Orthorhombic BaLi2AlS4 from first principles

BaLi2AlS4 was modelled from BaAg2AlS4 (I222) by replacing Ag by Li.

Structure relaxed by r2SCAN in a DFT program. Relaxed separately: the hybrid HSE06, PBEsol and the machine-learned potential PET-OMAD-S.

Computing times, on virtual CPUs of a shared AMD EPYC server
Method | k-points | One run
r2SCAN | 7×7×7 | 1.7 min on 1 CPU
PBEsol | 7×7×7 | 66 s on 1 CPU
r2SCAN+SOC | 7×7×7 | 2.8 min on 1 CPU
HSE06 | 6×6×6 | 1.9 min on 4 CPUs
PET-OMAD-S | n/a | under 1 s on 1 CPU
One run is the wall time to compute the 8-atom cell from scratch, at fixed geometry with those k-points, plus any analysis of its bands, orbitals and charges, which differs between methods.

To within 0.02 Å, the relaxed crystal has the higher symmetry I-42m. In a test of crystals so near a higher symmetry, about one in twenty had stopped over 1 meV per atom short of its minimum. The formation energy's elemental references include the S8 molecule. HSE06 tends to make a metal's bands too wide and its moments too large, so a GGA is often nearer to measurement. The density of states is a broadened average over interpolated bands, and can be 20% or more from the value at the Fermi level itself.

data_BaLi2AlS4
_symmetry_space_group_name_H-M 'I222'
_symmetry_Int_Tables_number 23
_cell_length_a 6.683
_cell_length_b 6.684
_cell_length_c 8.058
_cell_angle_alpha 90
_cell_angle_beta 90
_cell_angle_gamma 90
loop_
_atom_site_label
_atom_site_fract_x
_atom_site_fract_y
_atom_site_fract_z
Al1 0 0.5 0
S1 0.1951 0.3047 0.1593
Li1 0 0 0.2499
Ba1 0.5 0 0

At 0 K, r2SCAN finds no imaginary vibration in a supercell of 64 atoms.

Property | r2SCAN | HSE06 | PBEsol | PET-OMAD-S
Formation energy (eV/atom) | −1.514 | −1.380 | −1.329 | −1.319
Volume per atom (Å³) | 22.50 | 22.32 | 21.59 | 21.70
Bulk modulus (GPa) | n/a | n/a | 42 | 42
Density of states at E_F (states/eV per atom) | 1.02 | 0.85 | 0.97 | n/a
Shear modulus (GPa) | n/a | n/a | 12 | 13
Debye temperature from elasticity (K) | n/a | n/a | 244 | 249
Highest phonon at Γ (cm⁻¹) | n/a | n/a | 410 | 419

It has no band gap in r2SCAN, and the states at the Fermi level are mainly S p. It has none in HSE06 either.